Relaxed structures: InSbSe3

One point defect at a time was put into a sheet of InSbSe3: Sb-on-In antisite; Se vacancy (next to 4 In and 2 Sb); Se-on-Sb antisite. The perfect cell has 20 atoms. Its lattice was held, and the atoms relaxed.

A sheet of InSbSe3, relaxed in PBEsol (VASP):
20
Lattice="-3.9597 6.8601 0 -3.9597 -6.8601 0 0 0 19.7214" pbc="T T F"
Se -3.96 -4.543 6.516
Se -3.96 2.317 6.516
Se -5.94 -1.178 6.584
Se -1.98 -1.178 6.584
In -3.96 -2.282 8.03
Sb -5.94 1.131 8.007
Sb -1.98 1.131 8.007
In -3.96 4.578 8.03
Se -1.98 -3.43 9.861
Se -3.96 0 9.861
Se 0 0 9.861
Se -1.98 3.43 9.861
In -3.96 -4.578 11.692
Sb -5.94 -1.131 11.714
Sb -1.98 -1.131 11.714
In -3.96 2.282 11.692
Se -5.94 1.178 13.138
Se -1.98 1.178 13.138
Se -3.96 -2.317 13.205
Se -3.96 4.543 13.205

A neutral Sb-on-In antisite in a sheet of InSbSe3, 20-atom cell, relaxed in PBEsol (VASP):
20
Lattice="-3.9597 6.8601 0 -3.9597 -6.8601 0 0 0 19.7214" pbc="T T F"
Se -3.96 -4.543 6.423
Se -5.926 -1.201 6.518
Se -1.993 -1.201 6.518
Se -3.96 2.343 6.523
Sb -3.96 -2.306 7.995
Sb -5.921 1.144 8.014
Sb -1.998 1.144 8.014
In -3.96 4.594 8.051
Se -3.96 6.841 9.838
Se -3.96 0.051 9.869
Se -5.869 3.369 9.905
Se -2.051 3.369 9.905
In -3.96 -4.537 11.685
Sb -5.952 -1.13 11.74
Sb -1.967 -1.13 11.74
In -3.96 2.289 11.716
Se -5.959 1.181 13.139
Se -1.961 1.181 13.139
Se -3.96 -2.296 13.228
Se -3.96 4.557 13.253

A neutral Se vacancy (next to 4 In and 2 Sb) in a sheet of InSbSe3, 20-atom cell, relaxed in PBEsol (VASP):
19
Lattice="-3.9597 6.8601 0 -3.9597 -6.8601 0 0 0 19.7214" pbc="T T F"
Se -3.976 -4.448 6.53
Se -3.943 2.412 6.53
Se -1.98 -1.168 6.607
Se -5.94 -0.768 6.595
In -4.081 -2.137 7.997
Sb -1.98 1.158 7.996
In -3.839 4.723 7.997
Sb -5.94 1.405 8.118
Se -3.96 0 9.861
Se 0 0 9.861
Se -1.98 3.43 9.861
Sb -1.98 -1.405 11.603
In -4.081 -4.723 11.724
Sb -5.94 -1.158 11.726
In -3.839 2.137 11.724
Se -1.98 0.768 13.127
Se -5.94 1.168 13.115
Se -3.976 -2.412 13.192
Se -3.943 4.448 13.192

A neutral Se-on-Sb antisite in a sheet of InSbSe3, 20-atom cell, relaxed in PBEsol (VASP):
20
Lattice="-3.9597 6.8601 0 -3.9597 -6.8601 0 0 0 19.7214" pbc="T T F"
Se -3.815 -4.627 6.612
Se -1.98 -1.187 6.576
Se -4.105 2.233 6.612
Se -5.94 -1.037 6.685
Sb -1.98 1.105 8.011
In -3.942 -2.287 8.06
Se -5.94 1.121 8.079
In -3.978 4.573 8.06
Se -7.877 0.034 9.798
Se -4.003 0.034 9.798
Se -5.94 3.357 9.803
Se -1.98 3.431 9.855
In -3.96 -4.573 11.65
In -3.96 2.287 11.65
Sb -5.94 -1.104 11.698
Sb -1.98 -1.133 11.698
Se -1.98 1.138 13.103
Se -5.94 1.2 13.122
Se -3.935 -2.283 13.173
Se -3.985 4.577 13.173
